Relaxed structures: Cu3SbS4

Shear strain was applied to Cu3SbS4 between [110] and [001]. The strain is the decrease of the right angle between them, in hundredths of a radian. Only the atoms relaxed in the strained cells.

Cu3SbS4 (I-42m), relaxed in revPBE (VASP):
{"group": "I-42m", "cell": {"a": 5.481, "c": 10.944}, "sites": [["Cu", "2b", 0, 0, 0.5], ["Cu", "4d", 0, 0.5, 0.25], ["S", "8i", 0.2372, 0.2372, 0.368], ["Sb", "2a", 0, 0, 0]]}

Cu3SbS4 (I-42m), relaxed in vdW-DF2 (SIESTA):
{"group": "I-42m", "cell": {"a": 5.67, "c": 11.294}, "sites": [["Cu", "2b", 0, 0, 0.5], ["Cu", "4d", 0, 0.5, 0.25], ["S", "8i", 0.2322, 0.2322, 0.3662], ["Sb", "2a", 0, 0, 0]]}

Cu3SbS4 (I-42m), +0.75% shear strain between [110] and [001], relaxed in PBEsol (our DFT code):
{"group": "Cm", "cell": {"a": 7.551, "b": 7.551, "c": 6.498, "beta": 125.09}, "sites": [["Cu", "2a", 0.4993, 0, 0], ["Cu", "4b", 0.4996, 0.2501, 0.5], ["S", "2a", 0.0995, 0.5, 0.7322], ["S", "2a", 0.1337, 0, 0.7327], ["S", "4b", 0.1345, 0.267, 0.2676], ["Sb", "2a", 0.4994, 0.5, 0]]}

Cu3SbS4 (I-42m), +0.75% shear strain between [110] and [001], relaxed in r2SCAN (our DFT code):
{"group": "Cm", "cell": {"a": 7.597, "b": 7.596, "c": 6.555, "beta": 124.98}, "sites": [["Cu", "2a", 0.4993, 0, 0], ["Cu", "4b", 0.4995, 0.25, 0.5], ["S", "2a", 0.1071, 0.5, 0.7368], ["S", "2a", 0.1305, 0, 0.7368], ["S", "4b", 0.1323, 0.2616, 0.2632], ["Sb", "2a", 0.4995, 0.5, 0]]}

Cu3SbS4 (I-42m), +0.75% shear strain between [110] and [001], relaxed in vdW-DF2 (SIESTA):
{"group": "Cm", "cell": {"a": 8.019, "b": 8.019, "c": 6.901, "beta": 125.09}, "sites": [["Cu", "2a", 0.4995, 0, 0], ["Cu", "4b", 0.4997, 0.25, 0.5], ["S", "2a", 0.0982, 0.5, 0.7319], ["S", "2a", 0.1343, 0, 0.7328], ["S", "4b", 0.1346, 0.2678, 0.2676], ["Sb", "2a", 0.4994, 0.5, 0]]}

Cu3SbS4 (I-42m), +1.5% shear strain between [110] and [001], relaxed in PBEsol (our DFT code):
{"group": "Cm", "cell": {"a": 7.551, "b": 7.551, "c": 6.475, "beta": 124.8}, "sites": [["Cu", "2a", 0.4986, 0, 0], ["Cu", "4b", 0.4991, 0.2502, 0.5], ["S", "2a", 0.0997, 0.5, 0.732], ["S", "2a", 0.1341, 0, 0.7329], ["S", "4b", 0.1353, 0.267, 0.2676], ["Sb", "2a", 0.4988, 0.5, 0.0001]]}

Cu3SbS4 (I-42m), +1.5% shear strain between [110] and [001], relaxed in r2SCAN (our DFT code):
{"group": "Cm", "cell": {"a": 7.597, "b": 7.596, "c": 6.532, "beta": 124.69}, "sites": [["Cu", "2a", 0.4984, 0, 0.9999], ["Cu", "4b", 0.4991, 0.2499, 0.5], ["S", "2a", 0.1074, 0.5, 0.7367], ["S", "2a", 0.1309, 0, 0.7366], ["S", "4b", 0.1331, 0.2618, 0.2633], ["Sb", "2a", 0.4991, 0.5, 0.0001]]}

Cu3SbS4 (I-42m), +1.5% shear strain between [110] and [001], relaxed in vdW-DF2 (SIESTA):
{"group": "Cm", "cell": {"a": 8.019, "b": 8.019, "c": 6.877, "beta": 124.8}, "sites": [["Cu", "2a", 0.4991, 0, 0.0001], ["Cu", "4b", 0.4995, 0.25, 0.5], ["S", "2a", 0.098, 0.5, 0.7313], ["S", "2a", 0.1347, 0, 0.7333], ["S", "4b", 0.1353, 0.2678, 0.2676], ["Sb", "2a", 0.4987, 0.5, 0]]}

Cu3SbS4 (I-42m), +2.25% shear strain between [110] and [001], relaxed in PBEsol (our DFT code):
{"group": "Cm", "cell": {"a": 7.551, "b": 7.551, "c": 6.452, "beta": 124.52}, "sites": [["Cu", "2a", 0.4979, 0, 0.9999], ["Cu", "4b", 0.4987, 0.2503, 0.5], ["S", "2a", 0.0999, 0.5, 0.7317], ["S", "2a", 0.1345, 0, 0.7331], ["S", "4b", 0.136, 0.2671, 0.2676], ["Sb", "2a", 0.4982, 0.5, 0.0002]]}

Cu3SbS4 (I-42m), +2.25% shear strain between [110] and [001], relaxed in revPBE (VASP):
{"group": "Cm", "cell": {"a": 7.752, "b": 7.752, "c": 6.635, "beta": 124.45}, "sites": [["Cu", "2a", 0.4983, 0, 0.9999], ["Cu", "4b", 0.4989, 0.2499, 0.5], ["S", "2a", 0.1057, 0.5, 0.7355], ["S", "2a", 0.132, 0, 0.7365], ["S", "4b", 0.1339, 0.2629, 0.2639], ["Sb", "2a", 0.4984, 0.5, 0.0002]]}

Cu3SbS4 (I-42m), +2.25% shear strain between [110] and [001], relaxed in r2SCAN (our DFT code):
{"group": "Cm", "cell": {"a": 7.597, "b": 7.596, "c": 6.508, "beta": 124.41}, "sites": [["Cu", "2a", 0.4976, 0, 0.9999], ["Cu", "4b", 0.4986, 0.2498, 0.5], ["S", "2a", 0.1078, 0.5, 0.7367], ["S", "2a", 0.1313, 0, 0.7366], ["S", "4b", 0.1338, 0.2618, 0.2633], ["Sb", "2a", 0.4986, 0.5, 0.0002]]}

Cu3SbS4 (I-42m), +2.25% shear strain between [110] and [001], relaxed in vdW-DF2 (SIESTA):
{"group": "Cm", "cell": {"a": 8.02, "b": 8.019, "c": 6.852, "beta": 124.52}, "sites": [["Cu", "2a", 0.4986, 0, 0.0002], ["Cu", "4b", 0.4993, 0.2499, 0.5], ["S", "2a", 0.0976, 0.5, 0.7308], ["S", "2a", 0.1349, 0, 0.7337], ["S", "4b", 0.1361, 0.2678, 0.2676], ["Sb", "2a", 0.4981, 0.5, 0.0001]]}
